Relaxed structures: Ca2ScCu9

Films of Ca2ScCu9 with (100) faces were cut to different thicknesses. Each has the bulk's composition, and bare surfaces. Indices refer to the conventional cell of the ordered crystal (C2/m). The in-plane lattice was held at the bulk's, and all atoms relaxed.

Ca2ScCu9 (C2/m), relaxed in PBEsol:
{"group": "C2/m", "cell": {"a": 8.621, "b": 4.982, "c": 8.792, "beta": 108.91}, "sites": [["Ca", "4i", 0.1398, 0, 0.4193], ["Cu", "2d", 0, 0.5, 0.5], ["Cu", "4i", 0.0787, 0.5, 0.2396], ["Cu", "4i", 0.1681, 0.5, 0.0031], ["Cu", "8j", 0.1696, 0.2514, 0.7603], ["Sc", "2a", 0, 0, 0]]}

Ca2ScCu9 (C2/m), relaxed in r2SCAN+D3(BJ)-ATM:
{"group": "C2/m", "cell": {"a": 8.632, "b": 4.988, "c": 8.809, "beta": 108.91}, "sites": [["Ca", "4i", 0.1398, 0, 0.4194], ["Cu", "2d", 0, 0.5, 0.5], ["Cu", "4i", 0.0785, 0.5, 0.2392], ["Cu", "4i", 0.1682, 0.5, 0.0033], ["Cu", "8j", 0.1696, 0.2515, 0.7607], ["Sc", "2a", 0, 0, 0]]}

The (100) surface of Ca2ScCu9 (C2/m), 4.1 Å film, relaxed in r2SCAN:
12
Lattice="8.8556 0 0 0 5.0145 0 0 0 15.7652" pbc="T T F"
Ca 4.91 2.507 6.325
Cu 0.925 0 6.719
Cu 7.707 1.312 6.893
Cu 7.707 3.702 6.893
Cu 3.282 0 7.018
Cu 5.838 0 7.883
Sc 1.41 2.507 7.883
Cu 8.393 0 8.747
Cu 3.969 1.312 8.872
Cu 3.969 3.702 8.872
Cu 1.894 0 9.046
Ca 6.765 2.507 9.44

The (100) surface of Ca2ScCu9 (C2/m), 4.1 Å film, relaxed in PBEsol:
12
Lattice="8.7914 0 0 0 4.9823 0 0 0 15.7652" pbc="T T F"
Ca 4.874 2.491 6.352
Cu 0.922 0 6.723
Cu 7.649 1.303 6.883
Cu 7.649 3.68 6.883
Cu 3.272 0 7.017
Cu 5.795 0 7.883
Sc 1.4 2.491 7.883
Cu 8.318 0 8.748
Cu 3.942 1.303 8.882
Cu 3.942 3.68 8.882
Cu 1.877 0 9.042
Ca 6.716 2.491 9.413

The (100) surface of Ca2ScCu9 (C2/m), 4.1 Å film, relaxed in r2SCAN+D3(BJ)-ATM:
12
Lattice="8.8104 0 0 0 4.9877 0 0 0 15.7652" pbc="T T F"
Ca 4.878 2.494 6.322
Cu 0.926 0 6.709
Cu 7.665 1.304 6.881
Cu 7.665 3.684 6.881
Cu 3.271 0 7.025
Cu 5.808 0 7.883
Sc 1.403 2.494 7.883
Cu 8.345 0 8.74
Cu 3.95 1.304 8.885
Cu 3.95 3.684 8.885
Cu 1.88 0 9.056
Ca 6.738 2.494 9.443

The (100) surface of Ca2ScCu9 (C2/m), 8.2 Å film, relaxed in r2SCAN:
24
Lattice="8.8556 0 0 0 5.0145 0 0 0 19.8441" pbc="T T F"
Ca 4.727 2.507 6.242
Cu 7.75 1.276 6.625
Cu 7.75 3.738 6.625
Cu 1.033 0 6.773
Cu 3.331 0 7.266
Cu 5.791 0 7.707
Sc 1.367 2.507 8.056
Cu 8.332 0 8.611
Ca 6.825 2.507 8.971
Cu 4.043 1.268 9.185
Cu 4.043 3.747 9.185
Cu 1.854 0 9.294
Cu 2.375 2.507 10.55
Cu 0.187 1.24 10.659
Cu 0.187 3.775 10.659
Ca 6.261 0 10.873
Cu 4.753 2.507 11.233
Sc 2.862 0 11.788
Cu 7.294 2.507 12.137
Cu 0.899 2.507 12.578
Cu 3.197 2.507 13.071
Cu 5.336 1.231 13.219
Cu 5.336 3.784 13.219
Ca 8.359 0 13.603

The (100) surface of Ca2ScCu9 (C2/m), 8.2 Å film, relaxed in PBEsol:
24
Lattice="8.7914 0 0 0 4.9823 0 0 0 19.8441" pbc="T T F"
Ca 4.696 2.491 6.292
Cu 7.687 1.272 6.64
Cu 7.687 3.711 6.64
Cu 1.018 0 6.788
Cu 3.309 0 7.268
Cu 5.754 0 7.727
Sc 1.348 2.491 8.065
Cu 8.258 0 8.625
Ca 6.779 2.491 8.984
Cu 4.017 1.258 9.188
Cu 4.017 3.724 9.188
Cu 1.841 0 9.294
Cu 2.358 2.491 10.55
Cu 0.182 1.233 10.656
Cu 0.182 3.749 10.656
Ca 6.211 0 10.86
Cu 4.732 2.491 11.219
Sc 2.851 0 11.779
Cu 7.236 2.491 12.117
Cu 0.89 2.491 12.576
Cu 3.181 2.491 13.056
Cu 5.303 1.22 13.204
Cu 5.303 3.763 13.204
Ca 8.294 0 13.552

The (100) surface of Ca2ScCu9 (C2/m), 8.2 Å film, relaxed in r2SCAN+D3(BJ)-ATM:
24
Lattice="8.8104 0 0 0 4.9877 0 0 0 19.8441" pbc="T T F"
Ca 4.699 2.494 6.246
Cu 7.707 1.271 6.63
Cu 7.707 3.717 6.63
Cu 1.029 0 6.773
Cu 3.316 0 7.272
Cu 5.765 0 7.719
Sc 1.362 2.494 8.057
Cu 8.287 0 8.615
Ca 6.789 2.494 8.976
Cu 4.026 1.26 9.188
Cu 4.026 3.727 9.188
Cu 1.846 0 9.297
Cu 2.362 2.494 10.547
Cu 0.182 1.233 10.656
Cu 0.182 3.754 10.656
Ca 6.229 0 10.868
Cu 4.731 2.494 11.23
Sc 2.846 0 11.787
Cu 7.254 2.494 12.125
Cu 0.892 2.494 12.572
Cu 3.179 2.494 13.071
Cu 5.311 1.223 13.215
Cu 5.311 3.765 13.215
Ca 8.319 0 13.598

The (100) surface of Ca2ScCu9 (C2/m), 12.2 Å film, relaxed in r2SCAN:
36
Lattice="8.8556 0 0 0 5.0145 0 0 0 23.923" pbc="T T F"
Ca 4.711 2.507 6.225
Cu 7.764 1.275 6.599
Cu 7.764 3.739 6.599
Cu 1.048 0 6.764
Cu 3.335 0 7.277
Cu 5.795 0 7.662
Sc 1.397 2.507 8.059
Cu 8.344 0 8.591
Ca 6.828 2.507 8.928
Cu 4.029 1.288 9.177
Cu 4.029 3.727 9.177
Cu 1.886 0 9.326
Cu 0.208 1.272 10.586
Cu 2.399 2.507 10.621
Cu 0.208 3.742 10.586
Ca 6.134 0 10.778
Cu 4.734 2.507 11.302
Sc 2.82 0 11.962
Cu 7.248 2.507 11.962
Cu 0.905 2.507 12.621
Ca 8.361 0 13.145
Cu 5.431 1.272 13.337
Cu 3.24 2.507 13.302
Cu 5.431 3.742 13.337
Cu 3.753 0 14.597
Cu 1.611 1.288 14.746
Cu 1.611 3.727 14.746
Ca 7.667 2.507 14.995
Cu 6.151 0 15.332
Sc 4.243 2.507 15.865
Cu 8.7 0 16.261
Cu 2.304 0 16.646
Cu 4.592 0 17.159
Cu 6.731 1.275 17.324
Cu 6.731 3.739 17.324
Ca 0.928 2.507 17.698

The (100) surface of Ca2ScCu9 (C2/m), 12.2 Å film, relaxed in PBEsol:
36
Lattice="8.7914 0 0 0 4.9823 0 0 0 23.923" pbc="T T F"
Ca 4.683 2.491 6.29
Cu 7.699 1.271 6.63
Cu 7.699 3.711 6.63
Cu 1.031 0 6.792
Cu 3.312 0 7.291
Cu 5.756 0 7.702
Sc 1.379 2.491 8.081
Cu 8.267 0 8.617
Ca 6.78 2.491 8.958
Cu 4.005 1.276 9.194
Cu 4.005 3.706 9.194
Cu 1.871 0 9.333
Cu 0.203 1.262 10.597
Cu 2.379 2.491 10.627
Cu 0.203 3.72 10.597
Ca 6.092 0 10.789
Cu 4.703 2.491 11.302
Sc 2.799 0 11.962
Cu 7.195 2.491 11.962
Cu 0.896 2.491 12.621
Ca 8.298 0 13.134
Cu 5.395 1.262 13.326
Cu 3.22 2.491 13.296
Cu 5.395 3.72 13.326
Cu 3.728 0 14.59
Cu 1.593 1.276 14.729
Cu 1.593 3.706 14.729
Ca 7.61 2.491 14.965
Cu 6.123 0 15.306
Sc 4.22 2.491 15.842
Cu 8.634 0 16.221
Cu 2.287 0 16.632
Cu 4.568 0 17.131
Cu 6.691 1.271 17.293
Cu 6.691 3.711 17.293
Ca 0.916 2.491 17.633

The (100) surface of Ca2ScCu9 (C2/m), 12.2 Å film, relaxed in r2SCAN+D3(BJ)-ATM:
36
Lattice="8.8104 0 0 0 4.9877 0 0 0 23.923" pbc="T T F"
Ca 4.685 2.494 6.24
Cu 7.723 1.27 6.614
Cu 7.723 3.717 6.614
Cu 1.044 0 6.773
Cu 3.32 0 7.291
Cu 5.769 0 7.685
Sc 1.392 2.494 8.068
Cu 8.3 0 8.604
Ca 6.792 2.494 8.943
Cu 4.013 1.279 9.191
Cu 4.013 3.708 9.191
Cu 1.878 0 9.339
Cu 0.204 1.264 10.594
Cu 2.387 2.494 10.626
Cu 0.204 3.723 10.594
Ca 6.107 0 10.784
Cu 4.712 2.494 11.304
Sc 2.805 0 11.962
Cu 7.211 2.494 11.962
Cu 0.899 2.494 12.619
Ca 8.314 0 13.139
Cu 5.407 1.264 13.329
Cu 3.224 2.494 13.297
Cu 5.407 3.723 13.329
Cu 3.733 0 14.584
Cu 1.598 1.279 14.732
Cu 1.598 3.708 14.732
Ca 7.629 2.494 14.98
Cu 6.121 0 15.319
Sc 4.219 2.494 15.855
Cu 8.652 0 16.238
Cu 2.291 0 16.632
Cu 4.567 0 17.15
Cu 6.698 1.27 17.309
Cu 6.698 3.717 17.309
Ca 0.925 2.494 17.683
